Relaxed structures: Ca2Nb2O7

In Ca2Nb2O7, every Ca atom was replaced by Mg, Sr or Ba. Each began in the structure of Ca2Nb2O7, and the atoms and the lattice relaxed within its symmetry.

Ca2Nb2O7 (C2/m), relaxed in PBEsol (VASP):
{"group": "C2/m", "cell": {"a": 6.735, "b": 9.645, "c": 5.466, "beta": 100.94}, "sites": [["Ca", "4g", 0, 0.3127, 0], ["Nb", "4i", 0.2457, 0.5, 0.6078], ["O", "2c", 0, 0, 0.5], ["O", "4i", 0.0664, 0.5, 0.2905], ["O", "8j", 0.2284, 0.1592, 0.2061]]}

Ca2Nb2O7 (C2/m), relaxed in LDA (Quantum ESPRESSO):
{"group": "C2/m", "cell": {"a": 6.684, "b": 9.472, "c": 5.412, "beta": 100.64}, "sites": [["Ca", "4g", 0, 0.3122, 0], ["Nb", "4i", 0.2441, 0.5, 0.607], ["O", "2c", 0, 0, 0.5], ["O", "4i", 0.0647, 0.5, 0.2883], ["O", "8j", 0.2294, 0.1616, 0.2063]]}

Mg2Nb2O7 (C2/m), relaxed in PBEsol (VASP):
{"group": "C2/m", "cell": {"a": 6.565, "b": 8.734, "c": 5.264, "beta": 101.72}, "sites": [["Mg", "4g", 0, 0.3153, 0], ["Nb", "4i", 0.2452, 0.5, 0.6099], ["O", "2c", 0, 0, 0.5], ["O", "4i", 0.0611, 0.5, 0.2716], ["O", "8j", 0.2223, 0.1759, 0.1982]]}

Mg2Nb2O7 (C2/m), relaxed in LDA (Quantum ESPRESSO):
{"group": "C2/m", "cell": {"a": 6.534, "b": 8.584, "c": 5.222, "beta": 101.5}, "sites": [["Mg", "4g", 0, 0.3147, 0], ["Nb", "4i", 0.244, 0.5, 0.6077], ["O", "2c", 0, 0, 0.5], ["O", "4i", 0.0593, 0.5, 0.2698], ["O", "8j", 0.2233, 0.1785, 0.2002]]}

Sr2Nb2O7 (C2/m), relaxed in PBEsol (VASP):
{"group": "C2/m", "cell": {"a": 6.881, "b": 10.265, "c": 5.61, "beta": 102.1}, "sites": [["Nb", "4i", 0.2499, 0, 0.3953], ["O", "2c", 0, 0, 0.5], ["O", "4i", 0.0674, 0.5, 0.2994], ["O", "8j", 0.2263, 0.1498, 0.214], ["Sr", "4g", 0, 0.3134, 0]]}

Sr2Nb2O7 (C2/m), relaxed in LDA (Quantum ESPRESSO):
{"group": "C2/m", "cell": {"a": 6.793, "b": 10.145, "c": 5.564, "beta": 102.09}, "sites": [["Nb", "4i", 0.2484, 0.5, 0.6062], ["O", "2c", 0, 0, 0.5], ["O", "4i", 0.0641, 0.5, 0.298], ["O", "8j", 0.2254, 0.1512, 0.212], ["Sr", "4g", 0, 0.3139, 0]]}

Ba2Nb2O7 (C2/m), relaxed in PBEsol (VASP):
{"group": "C2/m", "cell": {"a": 7.864, "b": 10.458, "c": 5.454, "beta": 101.77}, "sites": [["Ba", "4g", 0, 0.3039, 0], ["Nb", "4i", 0.2254, 0, 0.4135], ["O", "2c", 0, 0, 0.5], ["O", "4i", 0.11, 0.5, 0.2956], ["O", "8j", 0.2402, 0.144, 0.2283]]}

Ba2Nb2O7 (C2/m), relaxed in LDA (Quantum ESPRESSO):
{"group": "C2/m", "cell": {"a": 7.754, "b": 10.368, "c": 5.441, "beta": 101.56}, "sites": [["Ba", "4g", 0, 0.3023, 0], ["Nb", "4i", 0.2287, 0, 0.4157], ["O", "2c", 0, 0, 0.5], ["O", "4i", 0.1048, 0.5, 0.2947], ["O", "8j", 0.2416, 0.1449, 0.2309]]}

Sr2Nb2O7 (C2/m), held on the lattice of Ca2Nb2O7, relaxed in PBEsol (VASP):
{"group": "C2/m", "cell": {"a": 6.736, "b": 9.645, "c": 5.466, "beta": 100.94}, "sites": [["Nb", "4i", 0.2434, 0.5, 0.5949], ["O", "2c", 0, 0, 0.5], ["O", "4i", 0.0629, 0.5, 0.2887], ["O", "8j", 0.2347, 0.161, 0.2297], ["Sr", "4g", 0, 0.3077, 0]]}

Sr2Nb2O7 (C2/m), held on the lattice of Ca2Nb2O7, relaxed in LDA (Quantum ESPRESSO):
{"group": "C2/m", "cell": {"a": 6.684, "b": 9.474, "c": 5.412, "beta": 100.65}, "sites": [["Nb", "4i", 0.2414, 0.5, 0.5927], ["O", "2c", 0, 0, 0.5], ["O", "4i", 0.0609, 0.5, 0.2858], ["O", "8j", 0.2373, 0.1641, 0.2329], ["Sr", "4g", 0, 0.306, 0]]}

Sr2Nb2O7 (C2/m), held on the lattice of Ca2Nb2O7, relaxed in r2SCAN (VASP):
{"group": "C2/m", "cell": {"a": 6.801, "b": 9.665, "c": 5.479, "beta": 101.04}, "sites": [["Nb", "4i", 0.2447, 0.5, 0.5931], ["O", "2c", 0, 0, 0.5], ["O", "4i", 0.0647, 0.5, 0.2893], ["O", "8j", 0.2362, 0.1606, 0.2315], ["Sr", "4g", 0, 0.3066, 0]]}
